Relaxed structures: TaNb2Co9

The outermost plane of Co on both faces of a (0001) film of TaNb2Co9 was replaced by Al, Ir or Pt. The film has 24 atoms in its cell. They relaxed, at the in-plane lattice that an earlier step gave it.

A (0001) film of TaNb2Co9, about 12 Å thick (on the ordered crystal's own axes), spin-polarized, relaxed in PBEsol:
24
Lattice="5.0924 0 0 -2.5462 4.4101 0 0 0 23.4168" pbc="T T F"
Nb 0 0 6.575
Co 2.546 0.018 6.588
Co 1.289 2.196 6.588
Co 3.803 2.196 6.588
Co 1.264 0.73 8.579
Co 3.828 0.73 8.579
Co 2.546 2.95 8.579
Ta 0 2.94 8.655
Co 0 1.394 10.662
Co -1.339 3.713 10.662
Co 1.339 3.713 10.662
Nb 2.546 1.47 10.763
Nb 0 2.94 12.654
Co 1.207 0.697 12.754
Co 3.885 0.697 12.754
Co 2.546 3.016 12.754
Co 0 1.46 14.838
Ta 2.546 1.47 14.761
Co -1.282 3.68 14.838
Co 1.282 3.68 14.838
Nb 0 0 16.842
Co -1.257 2.214 16.828
Co 1.257 2.214 16.828
Co 0 4.392 16.828

A (0001) film of TaNb2Co9, about 12 Å thick (on the ordered crystal's own axes), with Al for the outermost Co, spin-polarized, relaxed in PBEsol:
24
Lattice="5.0924 0 0 -2.5462 4.4101 0 0 0 23.2683" pbc="T T F"
Al 2.546 0.012 6.067
Al 1.283 2.199 6.067
Al 3.809 2.199 6.067
Nb 0 0 6.651
Co 1.302 0.751 8.536
Co 3.791 0.751 8.536
Co 2.546 2.907 8.536
Ta 0 2.94 8.579
Co 0 1.396 10.572
Co -1.338 3.712 10.572
Co 1.338 3.712 10.572
Nb 2.546 1.47 10.715
Nb 0 2.94 12.553
Co 1.209 0.698 12.696
Co 3.884 0.698 12.696
Co 2.546 3.014 12.696
Co 0 1.503 14.732
Ta 2.546 1.47 14.689
Co -1.245 3.659 14.732
Co 1.245 3.659 14.732
Nb 0 0 16.618
Al -1.263 2.211 17.201
Al 1.263 2.211 17.201
Al 0 4.398 17.201

A (0001) film of TaNb2Co9, about 12 Å thick (on the ordered crystal's own axes), with Ir for the outermost Co, relaxed in PBEsol:
24
Lattice="5.0924 0 0 -2.5462 4.4101 0 0 0 23.2683" pbc="T T F"
Nb 0 0 6.399
Ir -1.268 2.208 6.41
Ir 1.268 2.208 6.41
Ir 0 4.404 6.41
Co 1.256 0.725 8.525
Co 3.836 0.725 8.525
Co 2.546 2.96 8.525
Ta 0 2.94 8.623
Co 0 1.377 10.597
Co -1.354 3.722 10.597
Co 1.354 3.722 10.597
Nb 2.546 1.47 10.659
Nb 0 2.94 12.609
Co 1.193 0.689 12.672
Co 3.9 0.689 12.672
Co 2.546 3.033 12.672
Ta 2.546 1.47 14.645
Co 0 1.451 14.743
Co -1.29 3.685 14.743
Co 1.29 3.685 14.743
Nb 0 0 16.869
Ir 2.546 0.006 16.858
Ir 1.278 2.202 16.858
Ir 3.814 2.202 16.858

A (0001) film of TaNb2Co9, about 12 Å thick (on the ordered crystal's own axes), with Pt for the outermost Co, spin-polarized, relaxed in PBEsol:
24
Lattice="5.0924 0 0 -2.5462 4.4101 0 0 0 23.2683" pbc="T T F"
Pt -1.272 2.206 6.2
Pt 1.272 2.206 6.2
Pt 0 4.409 6.2
Nb 0 0 6.645
Ta 0 2.94 8.492
Co 1.29 0.745 8.57
Co 3.802 0.745 8.57
Co 2.546 2.92 8.57
Co 0 1.394 10.576
Co -1.339 3.713 10.576
Co 1.339 3.713 10.576
Nb 2.546 1.47 10.723
Nb 0 2.94 12.545
Co 1.207 0.697 12.692
Co 3.885 0.697 12.692
Co 2.546 3.016 12.692
Co 0 1.49 14.698
Co -1.256 3.665 14.698
Co 1.256 3.665 14.698
Ta 2.546 1.47 14.776
Nb 0 0 16.623
Pt 2.546 0.001 17.069
Pt 1.274 2.205 17.069
Pt 3.818 2.205 17.069
